Crystal record: InCu3O2 (Cmme)

The starting structure is that of Cu2O (Pn-3m), with 1/4 of the Cu replaced by In in one ordered arrangement.

How was it computed?
Structure relaxed by PBEsol in the program VASP. Relaxed separately: the machine-learned potential SevenNet-0.

Computing times, on virtual CPUs of a shared server
Method | k-points | One run
PBEsol (VASP) | 8×8×3 | 4.7 min on 2 CPUs
SevenNet-0 | n/a | under 1 s on 1 CPU
One run is the wall time to compute the 12-atom cell from scratch, at fixed geometry with those k-points, plus any analysis of its bands, orbitals and charges, which differs between methods.

A machine-learned potential finds that this structure, once disturbed, distorts and gains at least 28 meV per atom. The density of states is a broadened average over interpolated bands, and can be 20% or more from the value at the Fermi level itself.

What does the calculation predict?
Property | Method and value
Formation energy (eV/atom) | PBEsol gives −0.414, SevenNet-0 gives −0.475
Volume per atom (Å³) | PBEsol gives 14.87, SevenNet-0 gives 15.53
Density of states within 0.4 eV of E_F (states/eV per atom) | PBEsol gives 0.24

It has no band gap in PBEsol. Local-orbital PBE in the program SIESTA has no result, as it relaxes the crystal to another structure.

What is known of its stability?
At 0 K, SevenNet-0 finds it unstable, with imaginary vibration at the zone centre (down to 34i cm⁻¹).

Where are the atoms?
data_InCu3O2
_symmetry_space_group_name_H-M 'Cmme'
_symmetry_Int_Tables_number 67
_cell_length_a 5.952
_cell_length_b 6.132
_cell_length_c 9.778
_cell_angle_alpha 90
_cell_angle_beta 90
_cell_angle_gamma 90
loop_
_atom_site_label
_atom_site_fract_x
_atom_site_fract_y
_atom_site_fract_z
O1 0 0.75 0.1838
O2 0 0.25 0.396
Cu1 0.258 0.25 0.2941
Cu2 0 0 0.5
In1 0 0 0